Relaxed structures: NiAu2Sn4

Films of NiAu2Sn4 were cut with (001) or (110) faces. Each has the bulk's composition, and bare surfaces. Indices refer to the conventional cell of the ordered crystal (C2/m). The in-plane lattice was held at the bulk's, and all atoms relaxed.

The (110) surface of NiAu2Sn4 (C2/m), 7.7 Å film, relaxed in r2SCAN:
14
Lattice="6.6955 -0.0098 0 -3.2671 5.9197 0 0 0 19.8234" pbc="T T F"
Sn -1.387 3.46 7.287
Sn 0.836 0.399 7.421
Sn 1.546 4.469 7.37
Au 2.909 2.148 7.637
Ni 5.198 0.984 8.014
Sn 3.377 0.207 9.707
Au -2.224 4.632 9.769
Sn -0.488 2.008 10.116
Au 1.845 3.503 10.054
Ni 4.386 1.222 11.81
Au -0.02 0.068 12.186
Sn 2.052 1.817 12.402
Sn -1.924 3.666 12.453
Sn 1.009 4.675 12.537

The (110) surface of NiAu2Sn4 (C2/m), 7.7 Å film, relaxed in PBEsol:
14
Lattice="6.662 -0.0002 0 -3.2424 5.8734 0 0 0 19.8234" pbc="T T F"
Sn 0.817 0.466 7.155
Au 2.983 2.063 7.486
Sn -1.332 3.448 7.503
Sn 1.597 4.355 7.646
Ni 5.221 0.923 8.13
Sn 3.166 0.315 9.679
Au -2.519 4.954 9.657
Sn -0.289 1.889 10.145
Au 2.153 3.124 10.166
Ni 4.318 1.281 11.693
Sn -1.963 3.722 12.177
Au 6.557 0.14 12.338
Sn 0.967 4.629 12.32
Sn 2.06 1.737 12.668
